Relaxed structures: Ti5Pd2NiSi8

The amount of Ta in Ti5Pd2NiSi8 was varied, by putting it in place of one Ti atom (site 3 of 5) in cells of 32 and 16 atoms. In each cell the atoms and the lattice relaxed.

Ti5Pd2NiSi8 (Pm), relaxed in r2SCAN (VASP):
{"group": "Pm", "cell": {"a": 6.344, "b": 3.694, "c": 9.82, "beta": 93.38}, "sites": [["Ni", "1a", 0.6614, 0, 0.3385], ["Pd", "1a", 0.2059, 0, 0.9245], ["Pd", "1b", 0.8529, 0.5, 0.0472], ["Si", "1a", 0.0293, 0, 0.1703], ["Si", "1a", 0.0482, 0, 0.6769], ["Si", "1a", 0.5401, 0, 0.5699], ["Si", "1a", 0.577, 0, 0.0949], ["Si", "1b", 0.4455, 0.5, 0.4244], ["Si", "1b", 0.4699, 0.5, 0.9447], ["Si", "1b", 0.9033, 0.5, 0.3094], ["Si", "1b", 0.9749, 0.5, 0.8192], ["Ti", "1a", 0.1412, 0, 0.4316], ["Ti", "1a", 0.6816, 0, 0.8165], ["Ti", "1b", 0.31, 0.5, 0.184], ["Ti", "1b", 0.3364, 0.5, 0.6829], ["Ti", "1b", 0.8224, 0.5, 0.565]]}

Ti5Pd2NiSi8 (Pm), relaxed in PBEsol (VASP):
{"group": "Pm", "cell": {"a": 6.278, "b": 3.685, "c": 9.787, "beta": 94.05}, "sites": [["Ni", "1a", 0.6528, 0, 0.3424], ["Pd", "1a", 0.2082, 0, 0.9256], ["Pd", "1b", 0.8561, 0.5, 0.0458], ["Si", "1a", 0.0375, 0, 0.1674], ["Si", "1a", 0.0479, 0, 0.6746], ["Si", "1a", 0.5382, 0, 0.5728], ["Si", "1a", 0.5852, 0, 0.0985], ["Si", "1b", 0.4386, 0.5, 0.4262], ["Si", "1b", 0.4715, 0.5, 0.944], ["Si", "1b", 0.8933, 0.5, 0.3064], ["Si", "1b", 0.9778, 0.5, 0.8188], ["Ti", "1a", 0.1365, 0, 0.4293], ["Ti", "1a", 0.6847, 0, 0.8179], ["Ti", "1b", 0.3159, 0.5, 0.1829], ["Ti", "1b", 0.3354, 0.5, 0.6833], ["Ti", "1b", 0.8205, 0.5, 0.5642]]}

Ta substituting for Ti (site 3 of 5) in Ti5Pd2NiSi8 (Pm), 10% Ta, relaxed in r2SCAN (VASP):
32
Lattice="-6.3511 3.7025 -0.1794 6.3511 3.7025 0.1794 -0.2701 -3.7025 -9.8073" pbc="T T T"
Si -3.624 1.851 -9.351
Pd -5.282 0.003 -9.186
Si 2.725 1.851 -9.17
Pd 1.069 -0.003 -9.006
Si -0.392 -1.851 -8.062
Ti -2.243 0.004 -8.057
Si -0.368 1.851 -8.071
Ti 4.109 -0.004 -7.878
Ti -4.388 1.851 -6.813
Si 0.145 -0.017 -6.651
Si 0.145 3.72 -6.651
Ti 1.958 1.851 -6.634
Si -3.089 -0.01 -5.657
Ta -1.27 1.851 -5.58
Si 3.262 0.01 -5.478
Ti 5.073 1.851 -5.404
Ti 0.79 0.007 -4.218
Si -3.63 1.851 -4.234
Ti 0.79 3.695 -4.218
Si 2.745 1.851 -4.048
Ni -2.184 0.002 -3.377
Ni -2.184 3.7 -3.377
Si -0.659 1.851 -3.056
Si -0.663 5.554 -3.079
Si 0.101 -0.003 -1.672
Ti 1.872 1.851 -1.739
Si 0.101 3.705 -1.672
Ti 1.877 5.554 -1.738
Si -2.744 3.703 -1.008
Si 3.607 3.702 -0.828
Pd -0.988 1.851 -0.502
Pd -0.984 5.554 -0.504

Ta substituting for Ti (site 3 of 5) in Ti5Pd2NiSi8 (Pm), 10% Ta, relaxed in PBEsol (VASP):
32
Lattice="-6.2891 3.6881 -0.2267 6.2891 3.6881 0.2267 -0.3411 -3.6881 -9.7862" pbc="T T T"
Si -3.646 1.844 -9.36
Pd -5.295 0.002 -9.229
Si 2.645 1.844 -9.131
Pd 0.994 -0.002 -9.003
Ti -2.263 0.007 -8.067
Si -0.434 -1.844 -8.027
Si -0.409 1.844 -8.039
Ti 4.026 -0.007 -7.84
Ti -4.408 1.844 -6.841
Si 0.093 -0.019 -6.609
Ti 1.874 1.844 -6.614
Si 0.093 3.707 -6.609
Si -3.126 -0.011 -5.706
Ta -1.316 1.844 -5.556
Si 3.164 0.011 -5.479
Ti 4.964 1.844 -5.335
Si -3.699 1.844 -4.288
Ti 0.699 0.009 -4.176
Ti 0.699 3.679 -4.176
Si 2.617 1.844 -4.058
Ni -2.283 0.004 -3.439
Ni -2.283 3.684 -3.439
Si -0.761 1.844 -2.996
Si -0.77 5.532 -3.022
Ti 1.928 1.844 -1.714
Ti 1.925 5.532 -1.71
Si 0.184 -0.002 -1.628
Si 0.184 3.69 -1.628
Si -2.641 3.687 -1.06
Si 3.649 3.689 -0.833
Pd -0.928 1.844 -0.48
Pd -0.931 5.532 -0.489

Ta substituting for Ti (site 3 of 5) in Ti5Pd2NiSi8 (Pm), 20% Ta, relaxed in r2SCAN (VASP):
16
Lattice="0 -3.7071 0 -6.3648 0 -0.1757 -0.2654 0 -9.8029" pbc="T T T"
Si -3.626 -1.854 -9.342
Pd -5.272 0 -9.158
Si -0.374 -1.854 -8.086
Ti -2.243 0 -8.047
Ti -4.395 -1.854 -6.804
Si -6.199 0 -6.842
Ta -1.27 -1.854 -5.579
Si -3.113 0 -5.644
Ti -5.568 0 -4.4
Si -3.615 -1.854 -4.205
Ni -2.155 0 -3.381
Si -0.639 -1.854 -3.067
Ti -4.514 -1.854 -1.904
Si -6.281 0 -1.848
Si -2.763 0 -1.012
Pd -1.014 -1.854 -0.51

Ta substituting for Ti (site 3 of 5) in Ti5Pd2NiSi8 (Pm), 20% Ta, relaxed in PBEsol (VASP):
16
Lattice="0 -3.6885 0 -6.3061 0 -0.2284 -0.3445 0 -9.7885" pbc="T T T"
Si -3.653 -1.844 -9.362
Pd -5.311 0 -9.23
Ti -2.268 0 -8.062
Si -0.422 -1.844 -8.048
Si -6.194 0 -6.856
Ti -4.425 -1.844 -6.847
Si -3.161 0 -5.705
Ta -1.326 -1.844 -5.554
Ti -5.616 0 -4.409
Si -3.705 -1.844 -4.28
Ni -2.29 0 -3.45
Si -0.76 -1.844 -2.995
Ti -4.373 -1.844 -1.934
Si -6.116 0 -1.855
Si -2.645 0 -1.063
Pd -0.938 -1.844 -0.485
